Relaxed structures: Ba2ZrSnO6

In Ba2ZrSnO6, every Ba atom was replaced by Ca, Sr or Pb. Each began in the structure of Ba2ZrSnO6, and the atoms and the lattice relaxed within its symmetry.

Ba2ZrSnO6 (P4/mmm), relaxed in LDA (Quantum ESPRESSO):
{"group": "P4/mmm", "cell": {"a": 4.131, "c": 8.191}, "sites": [["Ba", "2g", 0, 0, 0.2531], ["O", "2e", 0, 0.5, 0.5], ["O", "2f", 0, 0.5, 0], ["O", "2h", 0.5, 0.5, 0.2523], ["Sn", "1d", 0.5, 0.5, 0.5], ["Zr", "1c", 0.5, 0.5, 0]]}

Ba2ZrSnO6 (P4/mmm), relaxed in revPBE (SIESTA):
{"group": "P4/mmm", "cell": {"a": 4.257, "c": 8.447}, "sites": [["Ba", "2g", 0, 0, 0.2536], ["O", "2e", 0, 0.5, 0.5], ["O", "2f", 0, 0.5, 0], ["O", "2h", 0.5, 0.5, 0.2507], ["Sn", "1d", 0.5, 0.5, 0.5], ["Zr", "1c", 0.5, 0.5, 0]]}

Ca2ZrSnO6 (P4/mmm), unstable to distortion according to a learned potential, relaxed in PBE (VASP):
{"group": "P4/mmm", "cell": {"a": 4.115, "c": 8.161}, "sites": [["Ca", "2g", 0, 0, 0.2556], ["O", "2e", 0, 0.5, 0.5], ["O", "2f", 0, 0.5, 0], ["O", "2h", 0.5, 0.5, 0.253], ["Sn", "1d", 0.5, 0.5, 0.5], ["Zr", "1c", 0.5, 0.5, 0]]}

Ca2ZrSnO6 (P4/mmm), unstable to distortion according to a learned potential, relaxed in revPBE (SIESTA):
{"group": "P4/mmm", "cell": {"a": 4.149, "c": 8.233}, "sites": [["Ca", "2g", 0, 0, 0.2562], ["O", "2e", 0, 0.5, 0.5], ["O", "2f", 0, 0.5, 0], ["O", "2h", 0.5, 0.5, 0.2519], ["Sn", "1d", 0.5, 0.5, 0.5], ["Zr", "1c", 0.5, 0.5, 0]]}

Sr2ZrSnO6 (P4/mmm), unstable to distortion according to a learned potential, relaxed in revPBE (SIESTA):
{"group": "P4/mmm", "cell": {"a": 4.193, "c": 8.317}, "sites": [["O", "2e", 0, 0.5, 0.5], ["O", "2f", 0, 0.5, 0], ["O", "2h", 0.5, 0.5, 0.2514], ["Sn", "1d", 0.5, 0.5, 0.5], ["Sr", "2g", 0, 0, 0.2549], ["Zr", "1c", 0.5, 0.5, 0]]}

Pb2ZrSnO6 (P4/mmm), unstable to distortion according to a learned potential, relaxed in revPBE (SIESTA):
{"group": "P4/mmm", "cell": {"a": 4.214, "c": 8.338}, "sites": [["O", "2e", 0, 0.5, 0.5], ["O", "2f", 0, 0.5, 0], ["O", "2h", 0.5, 0.5, 0.2516], ["Pb", "2g", 0, 0, 0.2532], ["Sn", "1d", 0.5, 0.5, 0.5], ["Zr", "1c", 0.5, 0.5, 0]]}

Pb2ZrSnO6 (P4/mmm), held on the lattice of Ba2ZrSnO6, relaxed in PBE (VASP):
{"group": "P4/mmm", "cell": {"a": 4.215, "c": 8.359}, "sites": [["O", "2e", 0, 0.5, 0.5], ["O", "2f", 0, 0.5, 0], ["O", "2h", 0.5, 0.5, 0.2531], ["Pb", "2g", 0, 0, 0.2545], ["Sn", "1d", 0.5, 0.5, 0.5], ["Zr", "1c", 0.5, 0.5, 0]]}

Pb2ZrSnO6 (P4/mmm), held on the lattice of Ba2ZrSnO6, relaxed in revPBE (SIESTA):
{"group": "P4/mmm", "cell": {"a": 4.257, "c": 8.446}, "sites": [["O", "2e", 0, 0.5, 0.5], ["O", "2f", 0, 0.5, 0], ["O", "2h", 0.5, 0.5, 0.2515], ["Pb", "2g", 0, 0, 0.2537], ["Sn", "1d", 0.5, 0.5, 0.5], ["Zr", "1c", 0.5, 0.5, 0]]}
